Relaxed structures: HfSnO4

A uniaxial stress strained HfSnO4 along [010]. Positive strain is tensile. Indices refer to the conventional cell of the ordered crystal (Cmmm). On the tetragonal axes of the simpler crystal in which Sn and Hf aren't told apart, [010] is of the type <110>. The atoms and the rest of the lattice relaxed, so that the only stress is the imposed one.

HfSnO4 (Cmmm), -0.5% uniaxial strain along [010], relaxed in PBE (VASP):
{"group": "Cmmm", "cell": {"a": 6.844, "b": 6.863, "c": 3.228}, "sites": [["Hf", "2c", 0, 0.5, 0.5], ["O", "4g", 0.1935, 0.5, 0], ["O", "4j", 0, 0.1951, 0.5], ["Sn", "2a", 0, 0, 0]]}

HfSnO4 (Cmmm), -1% uniaxial strain along [010], relaxed in PBE (VASP):
{"group": "Cmmm", "cell": {"a": 6.829, "b": 6.84, "c": 3.233}, "sites": [["Hf", "2c", 0, 0.5, 0.5], ["O", "4h", 0.1948, 0, 0.5], ["O", "4i", 0, 0.3065, 0], ["Sn", "2a", 0, 0, 0]]}

HfSnO4 (Cmmm), -1.5% uniaxial strain along [010], relaxed in PBE (VASP) (doubtful):
{"group": "Cmmm", "cell": {"a": 6.795, "b": 6.837, "c": 3.238}, "sites": [["Hf", "2c", 0, 0.5, 0.5], ["O", "4h", 0.1946, 0, 0.5], ["O", "4i", 0, 0.3065, 0], ["Sn", "2a", 0, 0, 0]]}

HfSnO4 (Cmmm), -1.5% uniaxial strain along [010], other dimensions held, relaxed in PBE (VASP):
{"group": "Cmmm", "cell": {"a": 6.795, "b": 6.848, "c": 3.222}, "sites": [["Hf", "2c", 0, 0.5, 0.5], ["O", "4h", 0.1948, 0, 0.5], ["O", "4i", 0, 0.3062, 0], ["Sn", "2a", 0, 0, 0]]}
